Cubic Ba4Hf3NbO12 from first principles

Ba4Hf3NbO12 was modelled from EuZrO3 (Pm-3m) by replacing Zr by Nb, then replacing Eu by Ba, then replacing 75% of the Nb by Hf in an ordered pattern.

Method
PBEsol: plane-wave DFT (VASP), gave the structure
MACE-MPA-0: machine-learned potential, relaxed for itself

Computing times, on virtual CPUs of a shared server
Method | k-points | One run
PBEsol (VASP) | 5×5×5 | 2.9 min on 4 CPUs
MACE-MPA-0 | n/a | 1.5 s on 1 CPU
One run is the wall time to compute the 20-atom cell from scratch, at fixed geometry with those k-points, plus any analysis of its bands, orbitals and charges, which differs between methods.

Properties
Formation energy (eV/atom): PBEsol gives −3.336, MACE-MPA-0 gives −3.372
Volume per atom (Å³): PBEsol gives 14.16, MACE-MPA-0 gives 14.76
Bulk modulus (GPa): MACE-MPA-0 gives 158

It has no band gap in PBEsol, and the states at the Fermi level are mainly Nb d and Hf d.

Stability
At 0 K, MACE-MPA-0 finds no imaginary vibration at the zone centre. Its PBEsol energy of mixing from BaNbO3 and BaHfO3 in the Pm-3m structure is +26 meV/atom.

Structure
The crystal is cubic (Im-3m). Its primitive cell in extended XYZ format, in Å:
20
Lattice="-5.8499 -4.1365 0 5.8499 -4.1365 0 0 4.1365 5.8499" pbc="T T T"
O 1.462 -2.068 4.387
O -1.462 -2.068 1.462
O 4.364 -2.068 1.439
O 1.485 2.068 4.41
O -4.387 -2.068 1.462
O -1.485 -2.068 4.41
O -1.462 2.068 4.387
O 1.485 -2.068 1.439
O -2.925 -4.169 0
O 0 -4.136 2.925
O 0 0 2.925
O 2.925 -4.104 0
Hf -2.925 -2.068 0
Hf 0 -2.068 2.925
Hf 0 2.068 2.925
Nb 2.925 -2.068 0
Ba 0 0 0
Ba 2.925 0 2.925
Ba -2.925 0 2.925
Ba 0 -4.136 0